Relaxed structures: NbS3

Shear strain was applied to NbS3 between [100] and [010]. The strain is the decrease of the right angle between them, in hundredths of a radian. Only the atoms relaxed in the strained cells.

NbS3 (P-1), +1.5% shear strain between [100] and [010], relaxed in HSE06+D3 (VASP):
{"group": "P-1", "cell": {"a": 4.949, "b": 6.688, "c": 9.27, "alpha": 89.75, "beta": 83.14, "gamma": 89.16}, "sites": [["Nb", "2i", 0.2152, 0.0961, 0.6532], ["Nb", "2i", 0.218, 0.6497, 0.6441], ["S", "2i", 0.0207, 0.6214, 0.1941], ["S", "2i", 0.0294, 0.1313, 0.167], ["S", "2i", 0.2596, 0.3657, 0.4575], ["S", "2i", 0.2642, 0.8861, 0.4379], ["S", "2i", 0.3719, 0.8645, 0.837], ["S", "2i", 0.3808, 0.3736, 0.8076]]}

NbS3 (P-1), +1.5% shear strain between [100] and [010], relaxed in rev-vdW-DF2 (VASP):
{"group": "P-1", "cell": {"a": 4.971, "b": 6.747, "c": 9.136, "alpha": 89.87, "beta": 83.01, "gamma": 89.17}, "sites": [["Nb", "2i", 0.2143, 0.0982, 0.6565], ["Nb", "2i", 0.2177, 0.6483, 0.6471], ["S", "2i", 0.0261, 0.6201, 0.1857], ["S", "2i", 0.0371, 0.1308, 0.1618], ["S", "2i", 0.2599, 0.3659, 0.4556], ["S", "2i", 0.2648, 0.8854, 0.4363], ["S", "2i", 0.3692, 0.8652, 0.8462], ["S", "2i", 0.381, 0.3743, 0.8169]]}

NbS3 (P-1), +1.5% shear strain between [100] and [010], relaxed in r2SCAN+D3(BJ) (VASP):
{"group": "P-1", "cell": {"a": 4.978, "b": 6.741, "c": 9.125, "alpha": 89.84, "beta": 82.93, "gamma": 89.17}, "sites": [["Nb", "2i", 0.214, 0.0973, 0.6562], ["Nb", "2i", 0.2173, 0.649, 0.647], ["S", "2i", 0.0238, 0.6205, 0.1864], ["S", "2i", 0.0335, 0.1308, 0.1615], ["S", "2i", 0.2601, 0.366, 0.4557], ["S", "2i", 0.2649, 0.8855, 0.4365], ["S", "2i", 0.367, 0.8653, 0.8452], ["S", "2i", 0.3774, 0.374, 0.8164]]}

NbS3 (P-1), +3% shear strain between [100] and [010], relaxed in HSE06+D3 (VASP):
{"group": "P-1", "cell": {"a": 4.95, "b": 6.689, "c": 9.27, "alpha": 89.64, "beta": 83.14, "gamma": 88.31}, "sites": [["Nb", "2i", 0.2152, 0.0961, 0.6532], ["Nb", "2i", 0.2181, 0.6497, 0.6441], ["S", "2i", 0.0212, 0.619, 0.1944], ["S", "2i", 0.0284, 0.129, 0.1665], ["S", "2i", 0.2598, 0.3657, 0.4575], ["S", "2i", 0.2641, 0.8862, 0.4379], ["S", "2i", 0.3733, 0.8621, 0.8365], ["S", "2i", 0.3802, 0.3713, 0.808]]}

NbS3 (P-1), +3% shear strain between [100] and [010], relaxed in rev-vdW-DF2 (VASP):
{"group": "P-1", "cell": {"a": 4.971, "b": 6.747, "c": 9.136, "alpha": 89.76, "beta": 83.01, "gamma": 88.31}, "sites": [["Nb", "2i", 0.2142, 0.0981, 0.6566], ["Nb", "2i", 0.2178, 0.6482, 0.6471], ["S", "2i", 0.0266, 0.6178, 0.1859], ["S", "2i", 0.0363, 0.1284, 0.1614], ["S", "2i", 0.2601, 0.3659, 0.4557], ["S", "2i", 0.2648, 0.8854, 0.4363], ["S", "2i", 0.3703, 0.8627, 0.8458], ["S", "2i", 0.3805, 0.3718, 0.8172]]}

NbS3 (P-1), +3% shear strain between [100] and [010], relaxed in r2SCAN+D3(BJ) (VASP):
{"group": "P-1", "cell": {"a": 4.978, "b": 6.742, "c": 9.125, "alpha": 89.73, "beta": 82.93, "gamma": 88.31}, "sites": [["Nb", "2i", 0.2139, 0.0972, 0.6562], ["Nb", "2i", 0.2174, 0.6489, 0.647], ["S", "2i", 0.0244, 0.6183, 0.1866], ["S", "2i", 0.0328, 0.1286, 0.1611], ["S", "2i", 0.2603, 0.3659, 0.4558], ["S", "2i", 0.2648, 0.8854, 0.4365], ["S", "2i", 0.368, 0.8628, 0.8448], ["S", "2i", 0.3768, 0.3716, 0.8167]]}

NbS3 (P-1), +4.5% shear strain between [100] and [010], relaxed in HSE06+D3 (VASP):
{"group": "P-1", "cell": {"a": 4.951, "b": 6.69, "c": 9.27, "alpha": 89.54, "beta": 83.14, "gamma": 87.45}, "sites": [["Nb", "2i", 0.2151, 0.096, 0.6533], ["Nb", "2i", 0.2182, 0.6497, 0.6442], ["S", "2i", 0.0218, 0.6167, 0.1946], ["S", "2i", 0.0275, 0.1267, 0.166], ["S", "2i", 0.26, 0.3657, 0.4576], ["S", "2i", 0.2639, 0.8862, 0.4379], ["S", "2i", 0.3746, 0.8596, 0.8361], ["S", "2i", 0.3796, 0.369, 0.8084]]}

NbS3 (P-1), +4.5% shear strain between [100] and [010], relaxed in rev-vdW-DF2 (VASP):
{"group": "P-1", "cell": {"a": 4.972, "b": 6.748, "c": 9.136, "alpha": 89.66, "beta": 83.01, "gamma": 87.45}, "sites": [["Nb", "2i", 0.214, 0.0979, 0.6566], ["Nb", "2i", 0.2178, 0.6482, 0.6471], ["S", "2i", 0.0272, 0.6155, 0.1862], ["S", "2i", 0.0356, 0.1261, 0.1609], ["S", "2i", 0.2602, 0.3658, 0.4557], ["S", "2i", 0.2647, 0.8854, 0.4363], ["S", "2i", 0.3714, 0.8601, 0.8454], ["S", "2i", 0.3799, 0.3694, 0.8175]]}

NbS3 (P-1), +4.5% shear strain between [100] and [010], relaxed in r2SCAN+D3(BJ) (VASP):
{"group": "P-1", "cell": {"a": 4.979, "b": 6.742, "c": 9.125, "alpha": 89.63, "beta": 82.93, "gamma": 87.45}, "sites": [["Nb", "2i", 0.2137, 0.0971, 0.6563], ["Nb", "2i", 0.2175, 0.6489, 0.647], ["S", "2i", 0.0249, 0.616, 0.1868], ["S", "2i", 0.0322, 0.1264, 0.1607], ["S", "2i", 0.2604, 0.3659, 0.4558], ["S", "2i", 0.2647, 0.8854, 0.4365], ["S", "2i", 0.3689, 0.8603, 0.8445], ["S", "2i", 0.3763, 0.3693, 0.817]]}
